Relaxed structures: TiSi

In TiSi, every Si atom was replaced by Ge or Sn. Each began in the structure of TiSi, and the atoms and the lattice relaxed within its symmetry.

TiSi (Pnma), relaxed in TM (VASP):
{"group": "Pnma", "cell": {"a": 6.465, "b": 3.626, "c": 4.976}, "sites": [["Si", "4c", 0.0437, 0.25, 0.6445], ["Ti", "4c", 0.1758, 0.25, 0.1284]]}

TiGe (Pnma), relaxed in LDA (VASP):
{"group": "Pnma", "cell": {"a": 6.557, "b": 3.692, "c": 5.029}, "sites": [["Ge", "4c", 0.0494, 0.25, 0.661], ["Ti", "4c", 0.178, 0.25, 0.1355]]}

TiGe (Pnma), relaxed in r2SCAN+D3(BJ)-ATM (our DFT code):
{"group": "Pnma", "cell": {"a": 6.655, "b": 3.724, "c": 5.086}, "sites": [["Ge", "4c", 0.0498, 0.25, 0.6597], ["Ti", "4c", 0.1776, 0.25, 0.1344]]}

TiGe (Pnma), relaxed in HSE06 (our DFT code):
{"group": "Pnma", "cell": {"a": 6.638, "b": 3.725, "c": 5.094}, "sites": [["Ge", "4c", 0.0508, 0.25, 0.6592], ["Ti", "4c", 0.176, 0.25, 0.1337]]}

TiSn (Pnma), relaxed in r2SCAN (our DFT code):
{"group": "Pnma", "cell": {"a": 7.086, "b": 4.18, "c": 5.452}, "sites": [["Sn", "4c", 0.0481, 0.25, 0.6796], ["Ti", "4c", 0.1879, 0.25, 0.1518]]}

TiSn (Pnma), relaxed in PBEsol (our DFT code):
{"group": "Pnma", "cell": {"a": 6.948, "b": 4.191, "c": 5.402}, "sites": [["Sn", "4c", 0.0471, 0.25, 0.6799], ["Ti", "4c", 0.1881, 0.25, 0.1531]]}

TiSn (Pnma), relaxed in r2SCAN+D3(BJ)-ATM (our DFT code):
{"group": "Pnma", "cell": {"a": 7.043, "b": 4.168, "c": 5.426}, "sites": [["Sn", "4c", 0.0478, 0.25, 0.6795], ["Ti", "4c", 0.1879, 0.25, 0.1518]]}

TiSn (Pnma), relaxed in TM (VASP):
{"group": "Pnma", "cell": {"a": 6.932, "b": 4.211, "c": 5.409}, "sites": [["Sn", "4c", 0.046, 0.25, 0.6767], ["Ti", "4c", 0.1874, 0.25, 0.1517]]}

TiSn (Pnma), relaxed in HSE06 (our DFT code):
{"group": "Pnma", "cell": {"a": 7.1, "b": 4.148, "c": 5.398}, "sites": [["Sn", "4c", 0.0452, 0.25, 0.6827], ["Ti", "4c", 0.192, 0.25, 0.1544]]}

TiGe (Pnma), held on the lattice of TiSi, relaxed in r2SCAN (our DFT code):
{"group": "Pnma", "cell": {"a": 6.505, "b": 3.634, "c": 4.988}, "sites": [["Ge", "4c", 0.0493, 0.25, 0.6587], ["Ti", "4c", 0.1769, 0.25, 0.1331]]}

TiGe (Pnma), held on the lattice of TiSi, relaxed in PBEsol (our DFT code):
{"group": "Pnma", "cell": {"a": 6.454, "b": 3.621, "c": 4.963}, "sites": [["Ge", "4c", 0.049, 0.25, 0.6598], ["Ti", "4c", 0.1772, 0.25, 0.1339]]}

TiGe (Pnma), held on the lattice of TiSi, relaxed in r2SCAN+D3(BJ)-ATM (our DFT code):
{"group": "Pnma", "cell": {"a": 6.471, "b": 3.623, "c": 4.97}, "sites": [["Ge", "4c", 0.0493, 0.25, 0.6586], ["Ti", "4c", 0.1768, 0.25, 0.133]]}

TiGe (Pnma), held on the lattice of TiSi, relaxed in HSE06 (our DFT code):
{"group": "Pnma", "cell": {"a": 6.458, "b": 3.626, "c": 4.973}, "sites": [["Ge", "4c", 0.0501, 0.25, 0.6583], ["Ti", "4c", 0.1756, 0.25, 0.1326]]}
